Crystal record: BaCo2Sn2 (I4/mmm)

This crystal was built from BaCo2Ge2 (I4/mmm) by replacing Ge by Sn.

Method
VASP relaxed the cell in PBEsol, with PBE PAW potentials (Co, Sn_d, Ba_sv_GW), a 520 eV cutoff, Gaussian smearing of 0.1 eV. That geometry also served for r2SCAN (GPAW). A copy was also relaxed with the machine-learned potential PET-OMat-S.

Computing times, on virtual CPUs of a shared AMD EPYC server
Method | k-points | One run
PBEsol (VASP) | 10×10×10 | not given
r2SCAN (GPAW) | 10×10×10 | 21 min on 8 CPUs
PET-OMat-S | n/a | under 1 s on 1 CPU
One run is the wall time to compute the 5-atom cell from scratch, at fixed geometry with those k-points, plus any analysis of its bands, orbitals and charges, which differs between methods.

The density of states is a broadened average over interpolated bands, and can be 20% or more from the value at the Fermi level itself. Bulk BaCo2Sn2 was computed with parallel spins. At its relaxed geometry under PBEsol, the lower of two antiparallel starts ends within 15 meV per magnetic atom, so the true order is left open.

Structure
Tetragonal, I4/mmm (No. 139), with a = 4.429 Å, c = 11.221 Å
Co 4d (0, 1/2, 1/4)
Sn 4e (0, 0, 0.3526)
Ba 2a (0, 0, 0)

Properties
Property | PBEsol | PET-OMat-S | r2SCAN
Formation energy (eV/atom) | −0.205 | −0.164 | n/a
Spin moment per atom (μB) | 0.16 | n/a | 0.26
Volume per atom (Å³) | 22.01 | 23.36 | n/a
Bulk modulus (GPa) | n/a | 53 | n/a
Density of states at E_F (states/eV per atom) | 0.68 | n/a | 0.74

It has no band gap in PBEsol, and the states at the Fermi level are mainly Co d.

Stability
At 0 K, PET-OMat-S finds no imaginary vibration in a supercell of 40 atoms.